Relaxed structures: Na2CO3

Biaxial strain was applied to Na2CO3 in the (001) plane. Positive strain is tensile. The atoms and the rest of the lattice relaxed, so that the only stress is the imposed one.

Na2CO3 (C2/m), -1.5% biaxial strain in the (001) plane, relaxed in PBEsol:
{"group": "C2/m", "cell": {"a": 8.711, "b": 5.202, "c": 6.115, "beta": 102.64}, "sites": [["C", "4i", 0.164, 0.5, 0.2491], ["Na", "2a", 0, 0, 0], ["Na", "2c", 0, 0, 0.5], ["Na", "4i", 0.1696, 0.5, 0.745], ["O", "4i", 0.211, 0, 0.8317], ["O", "8j", 0.1012, 0.2857, 0.2902]]}

Na2CO3 (C2/m), +1.5% biaxial strain in the (001) plane, relaxed in r2SCAN:
{"group": "C2/m", "cell": {"a": 8.944, "b": 5.355, "c": 5.876, "beta": 103.21}, "sites": [["C", "4i", 0.1635, 0.5, 0.2495], ["Na", "2a", 0, 0, 0], ["Na", "2c", 0, 0, 0.5], ["Na", "4i", 0.1684, 0.5, 0.739], ["O", "4i", 0.2136, 0, 0.8294], ["O", "8j", 0.1016, 0.2921, 0.2906]]}

Na2CO3 (C2/m), +1.5% biaxial strain in the (001) plane, relaxed in PBEsol:
{"group": "C2/m", "cell": {"a": 8.976, "b": 5.361, "c": 5.943, "beta": 102.95}, "sites": [["C", "4i", 0.1635, 0.5, 0.2495], ["Na", "2a", 0, 0, 0], ["Na", "2c", 0, 0, 0.5], ["Na", "4i", 0.1689, 0.5, 0.7418], ["O", "4i", 0.2128, 0, 0.8276], ["O", "8j", 0.1014, 0.2915, 0.2893]]}

Na2CO3 (C2/m), +3% biaxial strain in the (001) plane, relaxed in r2SCAN:
{"group": "C2/m", "cell": {"a": 9.076, "b": 5.434, "c": 5.81, "beta": 103.45}, "sites": [["C", "4i", 0.1628, 0.5, 0.2495], ["Na", "2a", 0, 0, 0], ["Na", "2c", 0, 0, 0.5], ["Na", "4i", 0.1676, 0.5, 0.7381], ["O", "4i", 0.2151, 0, 0.8279], ["O", "8j", 0.1014, 0.2949, 0.2901]]}

Na2CO3 (C2/m), +3% biaxial strain in the (001) plane, relaxed in PBEsol:
{"group": "C2/m", "cell": {"a": 9.109, "b": 5.44, "c": 5.874, "beta": 103.28}, "sites": [["C", "4i", 0.1628, 0.5, 0.2496], ["Na", "2a", 0, 0, 0], ["Na", "2c", 0, 0, 0.5], ["Na", "4i", 0.1681, 0.5, 0.7407], ["O", "4i", 0.2146, 0, 0.8262], ["O", "8j", 0.1012, 0.2943, 0.2889]]}

Na2CO3 (C2/m), +3% biaxial strain in the (001) plane, other dimensions held, relaxed in r2SCAN:
{"group": "C2/m", "cell": {"a": 9.076, "b": 5.434, "c": 5.96, "beta": 103.46}, "sites": [["C", "4i", 0.1622, 0.5, 0.2493], ["Na", "2a", 0, 0, 0], ["Na", "2c", 0, 0, 0.5], ["Na", "4i", 0.1683, 0.5, 0.7413], ["O", "4i", 0.2155, 0, 0.8257], ["O", "8j", 0.1006, 0.2946, 0.2882]]}

Na2CO3 (C2/m), +3% biaxial strain in the (001) plane, other dimensions held, relaxed in PBEsol:
{"group": "C2/m", "cell": {"a": 9.109, "b": 5.44, "c": 6.032, "beta": 103.12}, "sites": [["C", "4i", 0.1621, 0.5, 0.2491], ["Na", "2a", 0, 0, 0], ["Na", "2c", 0, 0, 0.5], ["Na", "4i", 0.1688, 0.5, 0.745], ["O", "4i", 0.2146, 0, 0.8237], ["O", "8j", 0.1001, 0.2941, 0.2864]]}
